Hexagonal Ta6HfSiC4 from first principles

Ta6HfSiC4 was derived from Ta6AlSiC4 (P-6m2; itself made from Ta3AlC2 by substitution) by replacing Al by Hf.

The geometry is from PBE (VASP, 520 eV cutoff) under symmetry constraints. Values from the machine-learned potential MACE-MPA-0 follow a separate relaxation.

Computing times, on virtual CPUs of a shared server
Method | k-points | One run
PBE (VASP) | 13×13×2 | 4.4 min on 2 CPUs
MACE-MPA-0 | n/a | under 1 s on 1 CPU
One run is the wall time to compute the 12-atom cell from scratch, at fixed geometry with those k-points, plus any analysis of its bands, orbitals and charges, which differs between methods.

The density of states is a broadened average over interpolated bands, and can be 20% or more from the value at the Fermi level itself. The formation energy's elemental references include diamond-cubic C.

The crystal is hexagonal, P-6m2 (No. 187), with a = 3.146 Å, c = 19.213 Å. Its sites are C 2i (2/3, 1/3, 0.1669), 2h (1/3, 2/3, 0.3036); Hf 1b (0, 0, 1/2); Si 1a (0, 0, 0); Ta 2h (1/3, 2/3, 0.1025), 2i (2/3, 1/3, 0.3676), 2g (0, 0, 0.2355).

At 0 K, MACE-MPA-0 finds no imaginary vibration in a supercell of 48 atoms.

Formation energy (eV/atom): PBE gives −0.525, MACE-MPA-0 gives −0.521
Volume per atom (Å³): PBE gives 13.72, MACE-MPA-0 gives 13.49
Bulk modulus (GPa): MACE-MPA-0 gives 262
Density of states within 0.4 eV of E_F (states/eV per atom): PBE gives 0.54

It has no band gap in PBE.